Relaxed structures: CrVO4

Hydrostatic pressure was applied to CrVO4. The atoms and the lattice relaxed at each pressure.

CrVO4 (C2/m), spin-polarized, relaxed in r2SCAN (VASP):
{"group": "C2/m", "cell": {"a": 9.799, "b": 8.842, "c": 6.825, "beta": 107.47}, "sites": [["Cr", "4g", 0, 0.1796, 0], ["Cr", "4i", 0.2024, 0, 0.3573], ["O", "4i", 0.1394, 0, 0.041], ["O", "4i", 0.2061, 0, 0.639], ["O", "8j", 0.0454, 0.1529, 0.2989], ["O", "8j", 0.1347, 0.3395, 0.0274], ["O", "8j", 0.1457, 0.3535, 0.611], ["V", "4h", 0, 0.251, 0.5], ["V", "4i", 0.2261, 0.5, 0.1015]]}

CrVO4 (C2/m), spin-polarized, relaxed in PBEsol (VASP):
{"group": "C2/m", "cell": {"a": 9.724, "b": 8.765, "c": 6.813, "beta": 107.96}, "sites": [["Cr", "4g", 0, 0.1806, 0], ["Cr", "4i", 0.2025, 0, 0.3568], ["O", "4i", 0.139, 0, 0.0424], ["O", "4i", 0.2049, 0, 0.6338], ["O", "8j", 0.0448, 0.1526, 0.2957], ["O", "8j", 0.1346, 0.3379, 0.0289], ["O", "8j", 0.1478, 0.3541, 0.6106], ["V", "4h", 0, 0.2498, 0.5], ["V", "4i", 0.2278, 0.5, 0.1037]]}

CrVO4 (C2/m), at 1.5 GPa, spin-polarized, relaxed in r2SCAN (VASP):
{"group": "C2/m", "cell": {"a": 9.769, "b": 8.813, "c": 6.812, "beta": 107.57}, "sites": [["Cr", "4g", 0, 0.1796, 0], ["Cr", "4i", 0.2023, 0, 0.3569], ["O", "4i", 0.1394, 0, 0.0411], ["O", "4i", 0.2053, 0, 0.6382], ["O", "8j", 0.0452, 0.1529, 0.2984], ["O", "8j", 0.135, 0.3391, 0.0273], ["O", "8j", 0.146, 0.3533, 0.6117], ["V", "4h", 0, 0.2506, 0.5], ["V", "4i", 0.2265, 0.5, 0.1018]]}

CrVO4 (C2/m), at 1.5 GPa, spin-polarized, relaxed in PBEsol (VASP):
{"group": "C2/m", "cell": {"a": 9.694, "b": 8.735, "c": 6.802, "beta": 108.08}, "sites": [["Cr", "4g", 0, 0.1806, 0], ["Cr", "4i", 0.2024, 0, 0.3564], ["O", "4i", 0.139, 0, 0.0425], ["O", "4i", 0.2038, 0, 0.6329], ["O", "8j", 0.0446, 0.1526, 0.2952], ["O", "8j", 0.1349, 0.3376, 0.0288], ["O", "8j", 0.1481, 0.3539, 0.6113], ["V", "4h", 0, 0.2493, 0.5], ["V", "4i", 0.2284, 0.5, 0.1041]]}

CrVO4 (C2/m), at 3 GPa, spin-polarized, relaxed in r2SCAN (VASP):
{"group": "C2/m", "cell": {"a": 9.739, "b": 8.784, "c": 6.8, "beta": 107.66}, "sites": [["Cr", "4g", 0, 0.1795, 0], ["Cr", "4i", 0.2022, 0, 0.3565], ["O", "4i", 0.1393, 0, 0.0411], ["O", "4i", 0.2044, 0, 0.6373], ["O", "8j", 0.0451, 0.1529, 0.298], ["O", "8j", 0.1352, 0.3389, 0.0272], ["O", "8j", 0.1464, 0.3531, 0.6125], ["V", "4h", 0, 0.2502, 0.5], ["V", "4i", 0.227, 0.5, 0.1022]]}

CrVO4 (C2/m), at 3 GPa, spin-polarized, relaxed in PBEsol (VASP):
{"group": "C2/m", "cell": {"a": 9.662, "b": 8.704, "c": 6.794, "beta": 108.21}, "sites": [["Cr", "4g", 0, 0.1806, 0], ["Cr", "4i", 0.2023, 0, 0.3559], ["O", "4i", 0.139, 0, 0.0426], ["O", "4i", 0.2026, 0, 0.6317], ["O", "8j", 0.0444, 0.1527, 0.2946], ["O", "8j", 0.1353, 0.3373, 0.0289], ["O", "8j", 0.1485, 0.3536, 0.612], ["V", "4h", 0, 0.2486, 0.5], ["V", "4i", 0.2291, 0.5, 0.1048]]}

CrVO4 (C2/m), at 4.5 GPa, spin-polarized, relaxed in r2SCAN (VASP):
{"group": "C2/m", "cell": {"a": 9.712, "b": 8.756, "c": 6.789, "beta": 107.76}, "sites": [["Cr", "4g", 0, 0.1796, 0], ["Cr", "4i", 0.2021, 0, 0.3561], ["O", "4i", 0.1393, 0, 0.041], ["O", "4i", 0.2035, 0, 0.6364], ["O", "8j", 0.0451, 0.153, 0.2976], ["O", "8j", 0.1355, 0.3386, 0.0271], ["O", "8j", 0.1467, 0.3529, 0.6133], ["V", "4h", 0, 0.2498, 0.5], ["V", "4i", 0.2275, 0.5, 0.1027]]}

CrVO4 (C2/m), at 4.5 GPa, spin-polarized, relaxed in PBEsol (VASP):
{"group": "C2/m", "cell": {"a": 9.631, "b": 8.673, "c": 6.788, "beta": 108.36}, "sites": [["Cr", "4g", 0, 0.1807, 0], ["Cr", "4i", 0.2022, 0, 0.3554], ["O", "4i", 0.139, 0, 0.0427], ["O", "4i", 0.2012, 0, 0.6304], ["O", "8j", 0.0442, 0.1528, 0.2938], ["O", "8j", 0.1357, 0.337, 0.0292], ["O", "8j", 0.1488, 0.3532, 0.6126], ["V", "4h", 0, 0.2478, 0.5], ["V", "4i", 0.23, 0.5, 0.1056]]}
